Relaxed structures: InGaS2

One point defect at a time was put into InGaS2: Ga vacancy; In-on-Ga antisite; Ga-on-In antisite. The perfect cell has 32 atoms. Its lattice was held, and the atoms relaxed.

InGaS2 (P63mc), relaxed in rev-vdW-DF2 (VASP):
{"group": "P6_3mc", "cell": {"a": 3.737, "c": 15.987}, "sites": [["Ga", "2b", "1/3", "2/3", 0.8362], ["In", "2b", "1/3", "2/3", 0.6717], ["S", "2b", "1/3", "2/3", 0.0916], ["S", "2b", "1/3", "2/3", 0.4006]]}

A neutral Ga vacancy in InGaS2 (P63mc), 32-atom cell, spin-polarized, relaxed in r2SCAN+D3(BJ) (VASP):
{"group": "P3m1", "cell": {"a": 7.425, "c": 15.974}, "sites": [["Ga", "1b", "1/3", "2/3", 0.1671], ["Ga", "3d", 0.0035, 0.5018, 0.6665], ["Ga", "3d", 0.3325, 0.1663, 0.1674], ["In", "1a", 0, 0, 0.7548], ["In", "1b", "1/3", "2/3", 0.332], ["In", "3d", 0.0119, 0.506, 0.83], ["In", "3d", 0.3324, 0.1662, 0.3318], ["S", "1a", 0, 0, 0.1033], ["S", "1a", 0, 0, 0.4114], ["S", "1b", "1/3", "2/3", 0.601], ["S", "1b", "1/3", "2/3", 0.9168], ["S", "3d", 0.2902, 0.1451, 0.8779], ["S", "3d", 0.311, 0.1555, 0.6281], ["S", "3d", 0.5003, 0.0007, 0.4109], ["S", "3d", 0.5004, 0.0008, 0.104]]}

A neutral Ga vacancy in InGaS2 (P63mc), 32-atom cell, spin-polarized, relaxed in rev-vdW-DF2 (VASP):
{"group": "P3m1", "cell": {"a": 7.474, "c": 15.987}, "sites": [["Ga", "1b", "1/3", "2/3", 0.1672], ["Ga", "3d", 0.0021, 0.5011, 0.6651], ["Ga", "3d", 0.3324, 0.1662, 0.1676], ["In", "1a", 0, 0, 0.7548], ["In", "1b", "1/3", "2/3", 0.3331], ["In", "3d", 0.0112, 0.5056, 0.8299], ["In", "3d", 0.3322, 0.1661, 0.333], ["S", "1a", 0, 0, 0.1019], ["S", "1a", 0, 0, 0.4139], ["S", "1b", "1/3", "2/3", 0.599], ["S", "1b", "1/3", "2/3", 0.9176], ["S", "3d", 0.2894, 0.1447, 0.8795], ["S", "3d", 0.3099, 0.1549, 0.6253], ["S", "3d", 0.5004, 0.0007, 0.4131], ["S", "3d", 0.5004, 0.0009, 0.1027]]}

A neutral In-on-Ga antisite in InGaS2 (P63mc), 32-atom cell, relaxed in r2SCAN+D3(BJ) (VASP):
{"group": "P3m1", "cell": {"a": 7.425, "c": 15.974}, "sites": [["Ga", "1b", "1/3", "2/3", 0.164], ["Ga", "3d", 0.3334, 0.1667, 0.164], ["Ga", "3d", 0.5025, 0.005, 0.6627], ["In", "1a", 0, 0, 0.6684], ["In", "1a", 0, 0, 0.8403], ["In", "1b", "1/3", "2/3", 0.3272], ["In", "3d", 0.3332, 0.1666, 0.3275], ["In", "3d", 0.5013, 0.0025, 0.8269], ["S", "1a", 0, 0, 0.101], ["S", "1a", 0, 0, 0.4066], ["S", "1b", "1/3", "2/3", 0.6029], ["S", "1b", "1/3", "2/3", 0.9042], ["S", "3d", 0.0002, 0.5001, 0.1012], ["S", "3d", 0.0004, 0.5002, 0.4061], ["S", "3d", 0.3416, 0.1708, 0.9105], ["S", "3d", 0.3474, 0.1737, 0.5961]]}

A neutral In-on-Ga antisite in InGaS2 (P63mc), 32-atom cell, relaxed in rev-vdW-DF2 (VASP):
{"group": "P3m1", "cell": {"a": 7.474, "c": 15.987}, "sites": [["Ga", "1b", "1/3", "2/3", 0.1636], ["Ga", "3d", 0.3334, 0.1667, 0.1637], ["Ga", "3d", 0.5024, 0.0048, 0.6624], ["In", "1a", 0, 0, 0.6681], ["In", "1a", 0, 0, 0.8407], ["In", "1b", "1/3", "2/3", 0.3276], ["In", "3d", 0.3331, 0.1666, 0.3281], ["In", "3d", 0.5011, 0.0022, 0.8274], ["S", "1a", 0, 0, 0.0992], ["S", "1a", 0, 0, 0.4083], ["S", "1b", "1/3", "2/3", 0.6009], ["S", "1b", "1/3", "2/3", 0.9061], ["S", "3d", 0.0002, 0.5001, 0.0994], ["S", "3d", 0.0005, 0.5003, 0.4078], ["S", "3d", 0.3417, 0.1709, 0.912], ["S", "3d", 0.3474, 0.1737, 0.5944]]}

A neutral Ga-on-In antisite in InGaS2 (P63mc), 32-atom cell, relaxed in r2SCAN+D3(BJ) (VASP):
{"group": "P3m1", "cell": {"a": 7.425, "c": 15.974}, "sites": [["Ga", "1a", 0, 0, 0.1749], ["Ga", "1a", 0, 0, 0.3307], ["Ga", "1c", "2/3", "1/3", 0.6635], ["Ga", "3d", 0.1666, 0.3333, 0.664], ["Ga", "3d", 0.5012, 0.0023, 0.1641], ["In", "1c", "2/3", "1/3", 0.8275], ["In", "3d", 0.1666, 0.3332, 0.8277], ["In", "3d", 0.5028, 0.0056, 0.327], ["S", "1a", 0, 0, 0.6009], ["S", "1a", 0, 0, 0.9067], ["S", "1c", "2/3", "1/3", 0.0995], ["S", "1c", "2/3", "1/3", 0.4097], ["S", "3d", 0, 0.5, 0.9066], ["S", "3d", 0.0006, 0.5003, 0.6007], ["S", "3d", 0.1587, 0.3174, 0.4001], ["S", "3d", 0.1642, 0.3284, 0.1054]]}

A neutral Ga-on-In antisite in InGaS2 (P63mc), 32-atom cell, relaxed in rev-vdW-DF2 (VASP):
{"group": "P3m1", "cell": {"a": 7.474, "c": 15.987}, "sites": [["Ga", "1a", 0, 0, 0.1751], ["Ga", "1a", 0, 0, 0.3318], ["Ga", "1c", "2/3", "1/3", 0.6631], ["Ga", "3d", 0.1667, 0.3333, 0.6636], ["Ga", "3d", 0.501, 0.002, 0.1636], ["In", "1c", "2/3", "1/3", 0.828], ["In", "3d", 0.1666, 0.3331, 0.8282], ["In", "3d", 0.5027, 0.0054, 0.3274], ["S", "1a", 0, 0, 0.5991], ["S", "1a", 0, 0, 0.9083], ["S", "1c", "2/3", "1/3", 0.0978], ["S", "1c", "2/3", "1/3", 0.411], ["S", "3d", 0.0001, 0.5, 0.9082], ["S", "3d", 0.0006, 0.5003, 0.5988], ["S", "3d", 0.1589, 0.3177, 0.402], ["S", "3d", 0.164, 0.328, 0.1035]]}
